Crystal record: ScTiFe2C (P4/mmm)

ScTiFe2C was derived from ScMnCo2C (P4/mmm) by replacing Co by Fe, then replacing Mn by Ti.

We optimised the atoms and lattice with plane-wave PBEsol in VASP, keeping the symmetry. We then ran the hybrid HSE06 (our DFT code) on the result. For comparison we relaxed it with the machine-learned potential PET-OMat-S.

Computing times, on virtual CPUs of a shared AMD EPYC server
Method | k-points | One run
PBEsol (VASP) | 10×10×10 | not given
r2SCAN (GPAW) | 10×10×10 | not given
OFR2 (VASP) | 10×10×10 | not given
HSE06 (our DFT code) | 8×8×8 | 28 s on 4 CPUs
HSE03 (our DFT code) | 8×8×8 | 25 s on 4 CPUs
RPA@PBEsol (VASP) | n/a | not given
PET-OMat-S | n/a | under 1 s on 1 CPU
PBEsol+DMFT (w2dynamics) | 16×16×14 | not given
One run is the wall time to compute the 5-atom cell from scratch, at fixed geometry with those k-points, plus any analysis of its bands, orbitals and charges, which differs between methods. The RPA's time for a cell covers about twenty starts of its program, on the primitive cell and several k-meshes, which count as one run. DMFT's k-points and times are for primitive cells, which can have fewer atoms, and one run covers its bands and all the iterations of its loop.

A machine-learned potential finds that this structure, once disturbed, distorts and gains at least 15 meV per atom. The properties listed below are for a state with no moment on Fe. The formation energy's elemental references include diamond-cubic C. HSE06 tends to make a metal's bands too wide and its moments too large, so a GGA is often nearer to measurement. The density of states is a broadened average over interpolated bands, and can be 20% or more from the value at the Fermi level itself. A review of the runs doubts the formation energy, density of states and volume per atom from r2SCAN (GPAW), HSE06 (our DFT code) and HSE03 (our DFT code), as a missing or small moment may come from starting with too little spin, or none.

The crystal is tetragonal (P4/mmm). Its primitive cell in JSON:
{"lattice_angstrom": [[3.8418, 0.0, 0.0], [0.0, 3.8418, 0.0], [0.0, 0.0, 4.0836]], "species": ["C", "Sc", "Ti", "Fe", "Fe"], "fractional": [[0.5, 0.5, 0.5], [0.0, 0.0, 0.0], [0.5, 0.5, 0.0], [0.0, 0.5, 0.5], [0.5, 0.0, 0.5]]}

At 0 K, PBEsol in our DFT code finds no imaginary vibration at the zone centre, though PET-OMat-S finds it unstable, with imaginary vibration in a supercell of 40 atoms (down to 73i cm⁻¹). The RPA's numerical error is about 5 meV per atom in a crystal with a clear gap and 15 in one without (40 in a magnetic metal), or at times three times that, so it doesn't resolve smaller differences. Its formation energies count from magnetic elements whose own energies can be 0.1 to 0.2 eV per atom off. In RPA@PBEsol (VASP), at the PBEsol geometry and so with some strain energy, this crystal's formation energy from the elements is −0.080 eV/atom.

Property | Method and value
Formation energy (eV/atom) | PBEsol gives −0.186, PET-OMat-S gives −0.129
Volume per atom (Å³) | PBEsol gives 12.05, PET-OMat-S gives 12.48
Bulk modulus (GPa) | PET-OMat-S gives 142
Density of states at E_F (states/eV per atom) | PBEsol gives 1.28, HSE06 gives 0.62
Shear modulus (GPa) | PET-OMat-S gives 46

It has no band gap in PBEsol. It has none in HSE06 or HSE03 either. r2SCAN in the program GPAW disagrees on the formation energy, giving 0.074 eV/atom. Dynamical mean-field theory (PBEsol+DMFT in w2dynamics; U = 6.6 eV and J = 0.82 eV on Fe d; U = 3.7 eV and J = 0.57 eV on Ti d) describes the paramagnet at 600 K. Such results depend on U and J. The paramagnet is a Fermi liquid. It has a mass enhancement of 1.4 and no large unscreened d moment.